Relaxed structures: B5N2P2As

A uniaxial stress strained B5N2P2As along [001]. Positive strain is tensile. Indices refer to the conventional cell of the ordered crystal (I-4m2). The atoms and the rest of the lattice relaxed, so that the only stress is the imposed one.

B5N2P2As (I-4m2), relaxed in PBEsol (VASP):
{"group": "I-4m2", "cell": {"a": 2.992, "c": 21.296}, "sites": [["As", "2d", 0, 0.5, 0.75], ["B", "2a", 0, 0, 0], ["B", "4e", 0, 0, 0.189], ["B", "4e", 0, 0, 0.3897], ["N", "4f", 0, 0.5, 0.1499], ["P", "4f", 0, 0.5, 0.5544]]}

B5N2P2As (I-4m2), -1% uniaxial strain along [001], relaxed in HSE06 (VASP):
{"group": "I-4m2", "cell": {"a": 2.996, "c": 21.047}, "sites": [["As", "2d", 0, 0.5, 0.75], ["B", "2a", 0, 0, 0], ["B", "4e", 0, 0, 0.1892], ["B", "4e", 0, 0, 0.3898], ["N", "4f", 0, 0.5, 0.1499], ["P", "4f", 0, 0.5, 0.5544]]}

B5N2P2As (I-4m2), -1% uniaxial strain along [001], relaxed in PBEsol (VASP):
{"group": "I-4m2", "cell": {"a": 2.999, "c": 21.083}, "sites": [["As", "2d", 0, 0.5, 0.75], ["B", "2a", 0, 0, 0], ["B", "4e", 0, 0, 0.1889], ["B", "4e", 0, 0, 0.3897], ["N", "4f", 0, 0.5, 0.1499], ["P", "4f", 0, 0.5, 0.5545]]}

B5N2P2As (I-4m2), -1% uniaxial strain along [001], relaxed in r2SCAN (VASP):
{"group": "I-4m2", "cell": {"a": 3.014, "c": 21.098}, "sites": [["As", "2d", 0, 0.5, 0.75], ["B", "2a", 0, 0, 0], ["B", "4e", 0, 0, 0.1896], ["B", "4e", 0, 0, 0.3904], ["N", "4f", 0, 0.5, 0.1499], ["P", "4f", 0, 0.5, 0.5543]]}

B5N2P2As (I-4m2), -2% uniaxial strain along [001], relaxed in HSE06 (VASP):
{"group": "I-4m2", "cell": {"a": 3.003, "c": 20.835}, "sites": [["As", "2d", 0, 0.5, 0.75], ["B", "2a", 0, 0, 0], ["B", "4e", 0, 0, 0.1892], ["B", "4e", 0, 0, 0.3898], ["N", "4f", 0, 0.5, 0.1499], ["P", "4f", 0, 0.5, 0.5544]]}

B5N2P2As (I-4m2), -2% uniaxial strain along [001], relaxed in PBEsol (VASP):
{"group": "I-4m2", "cell": {"a": 3.006, "c": 20.87}, "sites": [["As", "2d", 0, 0.5, 0.75], ["B", "2a", 0, 0, 0], ["B", "4e", 0, 0, 0.1889], ["B", "4e", 0, 0, 0.3896], ["N", "4f", 0, 0.5, 0.1499], ["P", "4f", 0, 0.5, 0.5545]]}

B5N2P2As (I-4m2), -2% uniaxial strain along [001], relaxed in r2SCAN (VASP):
{"group": "I-4m2", "cell": {"a": 3.02, "c": 20.884}, "sites": [["As", "2d", 0, 0.5, 0.75], ["B", "2a", 0, 0, 0], ["B", "4e", 0, 0, 0.1896], ["B", "4e", 0, 0, 0.3903], ["N", "4f", 0, 0.5, 0.1498], ["P", "4f", 0, 0.5, 0.5543]]}

B5N2P2As (I-4m2), -3% uniaxial strain along [001], relaxed in HSE06 (VASP):
{"group": "I-4m2", "cell": {"a": 3.01, "c": 20.622}, "sites": [["As", "2d", 0, 0.5, 0.75], ["B", "2a", 0, 0, 0], ["B", "4e", 0, 0, 0.1892], ["B", "4e", 0, 0, 0.3897], ["N", "4f", 0, 0.5, 0.1499], ["P", "4f", 0, 0.5, 0.5545]]}

B5N2P2As (I-4m2), -3% uniaxial strain along [001], relaxed in PBEsol (VASP):
{"group": "I-4m2", "cell": {"a": 3.014, "c": 20.657}, "sites": [["As", "2d", 0, 0.5, 0.75], ["B", "2a", 0, 0, 0], ["B", "4e", 0, 0, 0.1888], ["B", "4e", 0, 0, 0.3896], ["N", "4f", 0, 0.5, 0.1498], ["P", "4f", 0, 0.5, 0.5545]]}

B5N2P2As (I-4m2), -3% uniaxial strain along [001], relaxed in r2SCAN (VASP):
{"group": "I-4m2", "cell": {"a": 3.027, "c": 20.671}, "sites": [["As", "2d", 0, 0.5, 0.75], ["B", "2a", 0, 0, 0], ["B", "4e", 0, 0, 0.1895], ["B", "4e", 0, 0, 0.3903], ["N", "4f", 0, 0.5, 0.1498], ["P", "4f", 0, 0.5, 0.5544]]}

B5N2P2As (I-4m2), -3% uniaxial strain along [001], other dimensions held, relaxed in HSE06 (VASP):
{"group": "I-4m2", "cell": {"a": 2.99, "c": 20.622}, "sites": [["As", "2d", 0, 0.5, 0.75], ["B", "2a", 0, 0, 0], ["B", "4e", 0, 0, 0.189], ["B", "4e", 0, 0, 0.3896], ["N", "4f", 0, 0.5, 0.1499], ["P", "4f", 0, 0.5, 0.5545]]}

B5N2P2As (I-4m2), -3% uniaxial strain along [001], other dimensions held, relaxed in PBEsol (VASP):
{"group": "I-4m2", "cell": {"a": 2.992, "c": 20.657}, "sites": [["As", "2d", 0, 0.5, 0.75], ["B", "2a", 0, 0, 0], ["B", "4e", 0, 0, 0.1887], ["B", "4e", 0, 0, 0.3895], ["N", "4f", 0, 0.5, 0.1499], ["P", "4f", 0, 0.5, 0.5545]]}

B5N2P2As (I-4m2), -3% uniaxial strain along [001], other dimensions held, relaxed in r2SCAN (VASP):
{"group": "I-4m2", "cell": {"a": 3.008, "c": 20.671}, "sites": [["As", "2d", 0, 0.5, 0.75], ["B", "2a", 0, 0, 0], ["B", "4e", 0, 0, 0.1894], ["B", "4e", 0, 0, 0.3902], ["N", "4f", 0, 0.5, 0.1498], ["P", "4f", 0, 0.5, 0.5544]]}
